Relaxed structures: TaW

In TaW, one Ta atom in 16 was replaced by Zr or Hf. All runs used one cell of 32 atoms, in which the atoms and the lattice relaxed.

Zr substituting for Ta in TaW (Cmmm), 1 in 16, relaxed in r2SCAN (VASP):
{"group": "Immm", "cell": {"a": 9.046, "b": 9.281, "c": 12.917}, "sites": [["Ta", "2b", 0, 0.5, 0.5], ["Ta", "2c", 0, 0, 0.5], ["Ta", "2d", 0, 0.5, 0], ["Ta", "4i", 0, 0, 0.25], ["Ta", "4j", 0, 0.5, 0.2503], ["Ta", "8l", 0, 0.2492, 0.3749], ["Ta", "8l", 0, 0.2523, 0.1259], ["W", "8k", 0.25, 0.25, 0.25], ["W", "8m", 0.2471, 0.5, 0.3737], ["W", "8m", 0.2498, 0, 0.3752], ["W", "8n", 0.2494, 0.2497, 0.5], ["Zr", "2a", 0, 0, 0]]}

Zr substituting for Ta in TaW (Cmmm), 1 in 16, relaxed in PBEsol (Quantum ESPRESSO):
{"group": "Immm", "cell": {"a": 9.027, "b": 9.148, "c": 12.822}, "sites": [["Ta", "2b", 0, 0.5, 0.5], ["Ta", "2c", 0, 0, 0.5], ["Ta", "2d", 0, 0.5, 0], ["Ta", "4i", 0, 0, 0.2501], ["Ta", "4j", 0, 0.5, 0.25], ["Ta", "8l", 0, 0.2494, 0.375], ["Ta", "8l", 0, 0.252, 0.1259], ["W", "8k", 0.25, 0.25, 0.25], ["W", "8m", 0.2474, 0.5, 0.374], ["W", "8m", 0.2497, 0, 0.3752], ["W", "8n", 0.2493, 0.2496, 0.5], ["Zr", "2a", 0, 0, 0]]}

Hf substituting for Ta in TaW (Cmmm), 1 in 16, relaxed in r2SCAN (VASP):
{"group": "Immm", "cell": {"a": 9.038, "b": 9.278, "c": 12.922}, "sites": [["Hf", "2a", 0, 0, 0], ["Ta", "2b", 0, 0.5, 0.5], ["Ta", "2c", 0, 0, 0.5], ["Ta", "2d", 0, 0.5, 0], ["Ta", "4i", 0, 0, 0.2492], ["Ta", "4j", 0, 0.5, 0.2505], ["Ta", "8l", 0, 0.249, 0.375], ["Ta", "8l", 0, 0.2524, 0.126], ["W", "8k", 0.25, 0.25, 0.25], ["W", "8m", 0.2473, 0.5, 0.3737], ["W", "8m", 0.2498, 0, 0.3752], ["W", "8n", 0.2497, 0.2493, 0]]}

Hf substituting for Ta in TaW (Cmmm), 1 in 16, relaxed in PBEsol (Quantum ESPRESSO):
{"group": "Immm", "cell": {"a": 9.019, "b": 9.153, "c": 12.82}, "sites": [["Hf", "2a", 0, 0, 0], ["Ta", "2b", 0, 0.5, 0.5], ["Ta", "2c", 0, 0, 0.5], ["Ta", "2d", 0, 0.5, 0], ["Ta", "4i", 0, 0, 0.2494], ["Ta", "4j", 0, 0.5, 0.2502], ["Ta", "8l", 0, 0.2493, 0.3751], ["Ta", "8l", 0, 0.2524, 0.1261], ["W", "8k", 0.25, 0.25, 0.25], ["W", "8m", 0.2475, 0.5, 0.3739], ["W", "8m", 0.2496, 0, 0.3752], ["W", "8n", 0.2499, 0.2497, 0]]}
